Orthorhombic BiCN2F from first principles

BiCN2F was derived from LaCN2F (Cmcm) by replacing La by Bi.

How was it computed?
The geometry is from PBEsol (VASP, 520 eV cutoff) under symmetry constraints. Single-point runs followed with the hybrid HSE06 (VASP) and r2SCAN+SOC (VASP).

Computing times, on virtual CPUs of a shared Intel Xeon server
Method | k-points | One run
PBEsol (VASP) | 7×7×3 | 96 s on 2 CPUs
r2SCAN (VASP) | 7×7×3 | 4.7 min on 2 CPUs
MS1 (VASP) | 7×7×3 | 9.3 min on 1 CPU
r2SCAN+SOC (VASP) | 7×7×3 | 7.6 min on 8 CPUs
M05-2X (VASP) | 4×4×2 | 2.9 min on 16 CPUs
HSE06 (VASP) | 4×4×2 | 2.5 min on 16 CPUs
One run is the wall time to compute the 10-atom cell from scratch, at fixed geometry with those k-points, plus any analysis of its bands, orbitals and charges, which differs between methods.

The formation energy's elemental references include diamond-cubic C.

Where are the atoms?
data_BiCN2F
_symmetry_space_group_name_H-M 'Cmcm'
_symmetry_Int_Tables_number 63
_cell_length_a 3.686
_cell_length_b 9.302
_cell_length_c 7.355
_cell_angle_alpha 90
_cell_angle_beta 90
_cell_angle_gamma 90
loop_
_atom_site_label
_atom_site_fract_x
_atom_site_fract_y
_atom_site_fract_z
C1 0 0 0
N1 0 0.1275 0.0454
F1 0 0.39 0.25
Bi1 0 0.7316 0.25

What does the calculation predict?
Property | Method and value
Band gap (eV) | PBEsol gives 1.50, HSE06 gives 2.41, r2SCAN+SOC gives 1.67
Formation energy (eV/atom) | PBEsol gives −0.529
Volume per atom (Å³) | PBEsol gives 12.61
Bulk modulus (GPa) | PBEsol gives 76
Harmonic-mean electron mass (m_e) | r2SCAN+SOC gives 0.730

In PBEsol the gap is direct; the valence edge is mainly N p; the conduction edge is mainly Bi p. M05-2X typically makes a semiconductor's gap 2.1 eV too wide. The hybrid M05-2X in the program VASP disagrees on the band gap, giving 5.00 eV. r2SCAN in the program VASP disagrees on the harmonic-mean electron mass, giving 0.531 m_e.

What is known of its stability?
At 0 K, PBEsol in the program GPAW finds no imaginary vibration at the zone centre, though r2SCAN in the program VASP finds it unstable, with imaginary vibration at the zone centre (down to 36i cm⁻¹).